Relaxed structures: IrPt4Al7

Hydrostatic pressure was applied to IrPt4Al7. The atoms and the lattice relaxed at each pressure.

IrPt4Al7 (P2/m), unstable to distortion according to a learned potential, relaxed in PBE (VASP):
{"group": "P2/m", "cell": {"a": 5.173, "b": 4.335, "c": 9.578, "beta": 103.52}, "sites": [["Al", "1h", 0.5, 0.5, 0.5], ["Al", "2m", 0.1934, 0, 0.6257], ["Al", "2m", 0.4065, 0, 0.1242], ["Al", "2n", 0.129, 0.5, 0.1715], ["Ir", "1e", 0.5, 0.5, 0], ["Pt", "2m", 0.1119, 0, 0.8689], ["Pt", "2m", 0.3034, 0, 0.3771]]}

IrPt4Al7 (P2/m), unstable to distortion according to a learned potential, relaxed in r2SCAN (GPAW):
{"group": "P2/m", "cell": {"a": 5.144, "b": 4.302, "c": 9.532, "beta": 103.41}, "sites": [["Al", "1h", 0.5, 0.5, 0.5], ["Al", "2m", 0.1935, 0, 0.6259], ["Al", "2m", 0.4058, 0, 0.1235], ["Al", "2n", 0.1319, 0.5, 0.1757], ["Ir", "1e", 0.5, 0.5, 0], ["Pt", "2m", 0.1121, 0, 0.8687], ["Pt", "2m", 0.3032, 0, 0.3772]]}

IrPt4Al7 (P2/m), at 4 GPa, relaxed in PBE (VASP):
{"group": "P2/m", "cell": {"a": 5.146, "b": 4.277, "c": 9.479, "beta": 103.5}, "sites": [["Al", "1h", 0.5, 0.5, 0.5], ["Al", "2m", 0.1937, 0, 0.6257], ["Al", "2m", 0.4073, 0, 0.1253], ["Al", "2n", 0.1325, 0.5, 0.1756], ["Ir", "1e", 0.5, 0.5, 0], ["Pt", "2m", 0.1128, 0, 0.8699], ["Pt", "2m", 0.3019, 0, 0.3768]]}

IrPt4Al7 (P2/m), at 8 GPa, relaxed in PBE (VASP):
{"group": "P2/m", "cell": {"a": 5.117, "b": 4.229, "c": 9.397, "beta": 103.46}, "sites": [["Al", "1h", 0.5, 0.5, 0.5], ["Al", "2m", 0.1941, 0, 0.6257], ["Al", "2m", 0.4078, 0, 0.1262], ["Al", "2n", 0.1349, 0.5, 0.1788], ["Ir", "1e", 0.5, 0.5, 0], ["Pt", "2m", 0.1135, 0, 0.8707], ["Pt", "2m", 0.3005, 0, 0.3766]]}

IrPt4Al7 (P2/m), at 16 GPa, relaxed in PBE (VASP):
{"group": "P2/m", "cell": {"a": 5.06, "b": 4.151, "c": 9.267, "beta": 103.34}, "sites": [["Al", "1h", 0.5, 0.5, 0.5], ["Al", "2m", 0.195, 0, 0.6259], ["Al", "2m", 0.4083, 0, 0.1276], ["Al", "2n", 0.1378, 0.5, 0.1834], ["Ir", "1e", 0.5, 0.5, 0], ["Pt", "2m", 0.1144, 0, 0.8719], ["Pt", "2m", 0.2983, 0, 0.3765]]}

IrPt4Al7 (P2/m), at 16 GPa, relaxed in r2SCAN (GPAW):
{"group": "P2/m", "cell": {"a": 5.031, "b": 4.138, "c": 9.243, "beta": 103.21}, "sites": [["Al", "1h", 0.5, 0.5, 0.5], ["Al", "2m", 0.1949, 0, 0.6261], ["Al", "2m", 0.4072, 0, 0.1266], ["Al", "2n", 0.1384, 0.5, 0.185], ["Ir", "1e", 0.5, 0.5, 0], ["Pt", "2m", 0.1141, 0, 0.8714], ["Pt", "2m", 0.2988, 0, 0.3768]]}
